Eu2Co3Ga10 (P4/mbm)

The starting structure is that of Tm2Os3Ga10 (P4/mbm), with Tm replaced by Eu, and Os replaced by Co.

VASP relaxed the atoms and the lattice in PBE+U, with PBE PAW potentials (Co, Ga_d, Eu), a 520 eV cutoff, Gaussian smearing of 0.1 eV, U = 6 eV on Eu f and 3×3×4 k-points along the computed cell's own vectors. The spins are collinear and spin–orbit coupling is left out, so no moment has an orbital part. An atom's moment is the part within a sphere round it, so the atoms' moments needn't add up to the cell's. In a test, a search of spin orders like the one below ended with antiparallel spins for three in four known antiferromagnets, and with parallel ones for seven in eight ferromagnets.

Computing times, on virtual CPUs of a shared Intel Xeon server
Method | k-points | Work | Runs | Total CPU time
PBE+U (VASP) | 3×3×4 | 1 cell of 30 atoms, relaxed | 7 | 64 h
A total includes any relaxation, mostly from another method's geometry, and further runs for band edges, spin states, other properties or references, whose cells and meshes can differ.

The PBE+U formation energy is against the pure elements, each relaxed by the same method, and has no fitted corrections. In a test on known compounds, such values lay typically 0.05 eV per atom from measured enthalpies, and over 0.18 in one case of ten. It doesn't show whether the crystal is stable against other compounds.

The crystal is tetragonal (P4/mbm). Its 30-atom cell in fractional coordinates:
a, b, c = 8.713, 8.713, 6.754 Å; α, β, γ = 90°, 90°, 90°
Co 0.1795 0.3205 0.5
Co 0.3205 0.8205 0.5
Co 0.8205 0.6795 0.5
Co 0 0 0
Co 0.6795 0.1795 0.5
Co 0.5 0.5 0
Ga 0.5 0 0.3107
Ga 0.5 0 0.6893
Ga 0.2947 0.5642 0.6996
Ga 0 0.5 0.3107
Ga 0 0.5 0.6893
Ga 0.0642 0.7947 0.6996
Ga 0.2053 0.0642 0.3004
Ga 0.0642 0.7947 0.3004
Ga 0.7053 0.4358 0.6996
Ga 0.2053 0.0642 0.6996
Ga 0.9358 0.2053 0.6996
Ga 0.7053 0.4358 0.3004
Ga 0.5642 0.7053 0.3004
Ga 0.9358 0.2053 0.3004
Ga 0.5642 0.7053 0.6996
Ga 0.7947 0.9358 0.3004
Ga 0.4358 0.2947 0.6996
Ga 0.7947 0.9358 0.6996
Ga 0.4358 0.2947 0.3004
Ga 0.2947 0.5642 0.3004
Eu 0.1781 0.3219 0
Eu 0.6781 0.1781 0
Eu 0.8219 0.6781 0
Eu 0.3219 0.8219 0

Spin moments in μB, in the same order of atoms:
PBE+U: 0.09 −0.09 0.09 0.00 −0.09 0.00 0.00 0.00 0.00 0.00 0.00 0.00 0.00 0.00 0.00 0.00 0.00 0.00 0.00 0.00 0.00 0.00 0.00 0.00 0.00 0.00 6.69 −6.69 6.69 −6.69

Net spin moment of the 30-atom cell: PBE+U gives 0.00 μB
Formation energy: PBE+U gives −0.282 eV/atom
Volume: PBE+U gives 17.09 Å³ per atom

In PBE+U the state given has antiparallel spins that cancel, and no gap or one of under 0.1 eV. Its spins started with sizes of 7 μB on Eu. The crystal was first relaxed from a start with the spin of Eu opposed to those of the 3d metals, and two other patterns of signs were then tried at that geometry. The lower lay 6 meV per atom of Eu below the first state, so it was relaxed in its turn and is the one given. The first had parallel spins, with a net moment of 27.93 μB for this cell. So small a difference leaves the true order open. The relaxation kept the symmetry of the atoms and their starting spins. Any distortions of under 0.02 Å were then averaged out.